Relaxed structures: NpCuPO

One point defect at a time was put into NpCuPO: O vacancy; Cu-on-P antisite; Np vacancy. The perfect cell has 32 atoms. In each cell the atoms and the lattice relaxed.

NpCuPO (P4/nmm), spin-polarized, relaxed in LDA:
{"group": "P4/nmm", "origin": 2, "cell": {"a": 3.689, "c": 7.977}, "sites": [["Cu", "2a", 0.25, 0.75, 0], ["Np", "2c", 0.25, 0.25, 0.3383], ["O", "2b", 0.25, 0.75, 0.5], ["P", "2c", 0.25, 0.25, 0.8243]]}

A neutral O vacancy in NpCuPO (P4/nmm), 32-atom cell, spin-polarized, relaxed in PBEsol:
{"group": "I-4m2", "cell": {"a": 7.409, "c": 16.15}, "sites": [["Cu", "2c", 0, 0.5, 0.25], ["Cu", "2d", 0, 0.5, 0.75], ["Cu", "4e", 0, 0, 0.2505], ["Cu", "8h", 0.2482, 0.2518, 0.75], ["Np", "8i", 0, 0.2521, 0.5797], ["Np", "8i", 0, 0.2578, 0.085], ["O", "2b", 0, 0, 0.5], ["O", "4f", 0, 0.5, 0.0016], ["O", "8g", 0.2386, 0.2386, 0], ["P", "8i", 0, 0.2479, 0.8396], ["P", "8i", 0, 0.2493, 0.3382]]}

A neutral O vacancy in NpCuPO (P4/nmm), 32-atom cell, spin-polarized, relaxed in LDA:
{"group": "I-4m2", "cell": {"a": 7.352, "c": 15.988}, "sites": [["Cu", "2c", 0, 0.5, 0.25], ["Cu", "2d", 0, 0.5, 0.75], ["Cu", "4e", 0, 0, 0.2505], ["Cu", "8h", 0.2482, 0.2518, 0.75], ["Np", "8i", 0, 0.252, 0.5799], ["Np", "8i", 0, 0.2577, 0.0852], ["O", "2b", 0, 0, 0.5], ["O", "4f", 0, 0.5, 0.0014], ["O", "8g", 0.2389, 0.2389, 0], ["P", "8i", 0, 0.2479, 0.8395], ["P", "8i", 0, 0.2492, 0.338]]}

A neutral Cu-on-P antisite in NpCuPO (P4/nmm), 32-atom cell, spin-polarized, relaxed in PBEsol:
{"group": "I4mm", "cell": {"a": 7.496, "c": 16.022}, "sites": [["Cu", "2a", 0, 0, 0.413], ["Cu", "8d", 0, 0.2478, 0.0004], ["Cu", "8d", 0, 0.2584, 0.5017], ["Np", "2a", 0, 0, 0.1718], ["Np", "2a", 0, 0, 0.666], ["Np", "4b", 0, 0.5, 0.1707], ["Np", "8c", 0.2451, 0.2451, 0.829], ["O", "8d", 0, 0.2488, 0.7486], ["O", "8d", 0, 0.2491, 0.2519], ["P", "2a", 0, 0, 0.9115], ["P", "4b", 0, 0.5, 0.4114], ["P", "8c", 0.2488, 0.2488, 0.5868]]}

A neutral Cu-on-P antisite in NpCuPO (P4/nmm), 32-atom cell, spin-polarized, relaxed in LDA:
{"group": "I4mm", "cell": {"a": 7.435, "c": 15.849}, "sites": [["Cu", "2a", 0, 0, 0.413], ["Cu", "8d", 0, 0.248, 0.0004], ["Cu", "8d", 0, 0.2577, 0.5013], ["Np", "2a", 0, 0, 0.1714], ["Np", "2a", 0, 0, 0.666], ["Np", "4b", 0, 0.5, 0.1704], ["Np", "8c", 0.2456, 0.2456, 0.8295], ["O", "8d", 0, 0.2489, 0.7488], ["O", "8d", 0, 0.249, 0.2518], ["P", "2a", 0, 0, 0.9118], ["P", "4b", 0, 0.5, 0.4117], ["P", "8c", 0.2486, 0.2486, 0.5865]]}

A neutral Np vacancy in NpCuPO (P4/nmm), 32-atom cell, spin-polarized, relaxed in PBEsol:
{"group": "I4mm", "cell": {"a": 7.442, "c": 15.945}, "sites": [["Cu", "8d", 0, 0.2482, 0.4974], ["Cu", "8d", 0, 0.2492, 0.0032], ["Np", "2a", 0, 0, 0.6657], ["Np", "4b", 0, 0.5, 0.1724], ["Np", "8c", 0.2475, 0.2475, 0.3268], ["O", "8d", 0, 0.245, 0.7486], ["O", "8d", 0, 0.2648, 0.2549], ["P", "2a", 0, 0, 0.4081], ["P", "2a", 0, 0, 0.9141], ["P", "4b", 0, 0.5, 0.4123], ["P", "8c", 0.246, 0.246, 0.5874]]}

A neutral Np vacancy in NpCuPO (P4/nmm), 32-atom cell, spin-polarized, relaxed in LDA:
{"group": "I4mm", "cell": {"a": 7.378, "c": 15.782}, "sites": [["Cu", "8d", 0, 0.2481, 0.4976], ["Cu", "8d", 0, 0.249, 0.0031], ["Np", "2a", 0, 0, 0.6655], ["Np", "4b", 0, 0.5, 0.1718], ["Np", "8c", 0.2474, 0.2474, 0.3272], ["O", "8d", 0, 0.2452, 0.7487], ["O", "8d", 0, 0.2644, 0.2546], ["P", "2a", 0, 0, 0.4082], ["P", "2a", 0, 0, 0.914], ["P", "4b", 0, 0.5, 0.4125], ["P", "8c", 0.2464, 0.2464, 0.5874]]}
